Relaxed structures: ZrCu

Biaxial strain was applied to ZrCu in the (001) plane. Positive strain is tensile. The atoms and the rest of the lattice relaxed, so that the only stress is the imposed one.

ZrCu (Pm-3m), -1.5% biaxial strain in the (001) plane, relaxed in r2SCAN (VASP):
{"group": "P4/mmm", "cell": {"a": 3.206, "c": 3.338}, "sites": [["Cu", "1a", 0, 0, 0], ["Zr", "1d", 0.5, 0.5, 0.5]]}

ZrCu (Pm-3m), -1.5% biaxial strain in the (001) plane, relaxed in PBE (Quantum ESPRESSO) (doubtful):
{"group": "P4/mmm", "cell": {"a": 3.218, "c": 3.355}, "sites": [["Cu", "1a", 0, 0, 0], ["Zr", "1d", 0.5, 0.5, 0.5]]}

ZrCu (Pm-3m), -1.5% biaxial strain in the (001) plane, relaxed in LDA (VASP):
{"group": "P4/mmm", "cell": {"a": 3.15, "c": 3.285}, "sites": [["Cu", "1a", 0, 0, 0], ["Zr", "1d", 0.5, 0.5, 0.5]]}

ZrCu (Pm-3m), -0.75% biaxial strain in the (001) plane, relaxed in r2SCAN (VASP):
{"group": "P4/mmm", "cell": {"a": 3.23, "c": 3.298}, "sites": [["Cu", "1a", 0, 0, 0], ["Zr", "1d", 0.5, 0.5, 0.5]]}

ZrCu (Pm-3m), -0.75% biaxial strain in the (001) plane, relaxed in PBE (Quantum ESPRESSO) (doubtful):
{"group": "P4/mmm", "cell": {"a": 3.242, "c": 3.314}, "sites": [["Cu", "1a", 0, 0, 0], ["Zr", "1d", 0.5, 0.5, 0.5]]}

ZrCu (Pm-3m), -0.75% biaxial strain in the (001) plane, relaxed in LDA (VASP):
{"group": "P4/mmm", "cell": {"a": 3.174, "c": 3.242}, "sites": [["Cu", "1a", 0, 0, 0], ["Zr", "1d", 0.5, 0.5, 0.5]]}

ZrCu (Pm-3m), +0.75% biaxial strain in the (001) plane, relaxed in r2SCAN (VASP):
{"group": "P4/mmm", "cell": {"a": 3.279, "c": 3.213}, "sites": [["Cu", "1a", 0, 0, 0], ["Zr", "1d", 0.5, 0.5, 0.5]]}

ZrCu (Pm-3m), +0.75% biaxial strain in the (001) plane, relaxed in PBE (Quantum ESPRESSO) (doubtful):
{"group": "P4/mmm", "cell": {"a": 3.291, "c": 3.229}, "sites": [["Cu", "1a", 0, 0, 0], ["Zr", "1d", 0.5, 0.5, 0.5]]}

ZrCu (Pm-3m), +0.75% biaxial strain in the (001) plane, relaxed in LDA (VASP):
{"group": "P4/mmm", "cell": {"a": 3.221, "c": 3.154}, "sites": [["Cu", "1a", 0, 0, 0], ["Zr", "1d", 0.5, 0.5, 0.5]]}

ZrCu (Pm-3m), +1.5% biaxial strain in the (001) plane, relaxed in r2SCAN (VASP):
{"group": "P4/mmm", "cell": {"a": 3.304, "c": 3.175}, "sites": [["Cu", "1a", 0, 0, 0], ["Zr", "1d", 0.5, 0.5, 0.5]]}

ZrCu (Pm-3m), +1.5% biaxial strain in the (001) plane, relaxed in PBE (Quantum ESPRESSO) (doubtful):
{"group": "P4/mmm", "cell": {"a": 3.316, "c": 3.192}, "sites": [["Cu", "1a", 0, 0, 0], ["Zr", "1d", 0.5, 0.5, 0.5]]}

ZrCu (Pm-3m), +1.5% biaxial strain in the (001) plane, relaxed in LDA (VASP):
{"group": "P4/mmm", "cell": {"a": 3.245, "c": 3.115}, "sites": [["Cu", "1a", 0, 0, 0], ["Zr", "1d", 0.5, 0.5, 0.5]]}

ZrCu (Pm-3m), +1.5% biaxial strain in the (001) plane, other dimensions held, relaxed in r2SCAN (VASP):
{"group": "P4/mmm", "cell": {"a": 3.304, "c": 3.255}, "sites": [["Cu", "1a", 0, 0, 0], ["Zr", "1d", 0.5, 0.5, 0.5]]}

ZrCu (Pm-3m), +1.5% biaxial strain in the (001) plane, other dimensions held, relaxed in PBE (Quantum ESPRESSO) (doubtful):
{"group": "P4/mmm", "cell": {"a": 3.316, "c": 3.267}, "sites": [["Cu", "1a", 0, 0, 0], ["Zr", "1d", 0.5, 0.5, 0.5]]}

ZrCu (Pm-3m), +1.5% biaxial strain in the (001) plane, other dimensions held, relaxed in LDA (VASP):
{"group": "P4/mmm", "cell": {"a": 3.245, "c": 3.197}, "sites": [["Cu", "1a", 0, 0, 0], ["Zr", "1d", 0.5, 0.5, 0.5]]}
